Zr4Pt4PbGeSn2 (Cm)

This crystal was built from Zr2Pt2GeSi (R3m; itself made from TiPtGe by substitution) by replacing Si by Sn, then replacing 50% of the Ge by Pb in an ordered pattern.

Method
Our DFT code relaxed the cell in r2SCAN, with our DFT code's soft PAW datasets, plane waves to 500 eV, Gaussian smearing of 0.02 eV. That geometry also served for the hybrid HSE06 (our DFT code).

Computing times, on virtual CPUs of a shared AMD EPYC server
Method | k-points | One run
r2SCAN (our DFT code) | 6×3×6 | 2.3 min on 1 CPU
r2SCAN+rVV10 (VASP) | 6×3×6 | not given
MGGAC (VASP) | 6×3×6 | not given
B1WC (VASP) | 3×2×3 | not given
HSE06 (our DFT code) | 3×2×3 | 53 s on 2 CPUs
One run is the wall time to compute the 12-atom cell from scratch, at fixed geometry with those k-points, plus any analysis of its bands, orbitals and charges, which differs between methods.

Spin-orbit coupling is left out of the properties listed below, though the crystal holds Pb and Pt.

Structure
{"space_group": "Cm (No. 8)", "abc_angstrom": [14.884, 4.489, 7.784], "angles": [90, 100.08, 90], "sites": [["Sn", "2a", 0.6258, 0, 0.8746], ["Sn", "2a", 0.1249, 0, 0.3752], ["Pb", "2a", 0.3745, 0, 0.1252], ["Ge", "2a", 0.875, 0, 0.6239], ["Zr", "2a", 0.9973, 0, 0.9938], ["Zr", "2a", 0.5001, 0, 0.5041], ["Zr", "2a", 0.7505, 0, 0.2542], ["Zr", "2a", 0.2521, 0, 0.7465], ["Pt", "2a", 0.1832, 0, 0.061], ["Pt", "2a", 0.6919, 0, 0.5641], ["Pt", "2a", 0.9383, 0, 0.3257], ["Pt", "2a", 0.4363, 0, 0.8016]]}

Stability
At 0 K, r2SCAN finds no imaginary vibration at the zone centre. Its r2SCAN energy of mixing from Zr2Pt2GeSn and Zr2Pt2PbSn in the R3m structure is +3 meV/atom.

Properties
Band gap (eV): r2SCAN gives 1.10, HSE06 gives 1.28
Formation energy (eV/atom): r2SCAN gives −1.075
Volume per atom (Å³): r2SCAN gives 21.33
Mean static permittivity: r2SCAN gives 20.5

In r2SCAN the gap is indirect; the valence edge is mainly Zr d; the conduction edge is mainly Zr d and Pt d.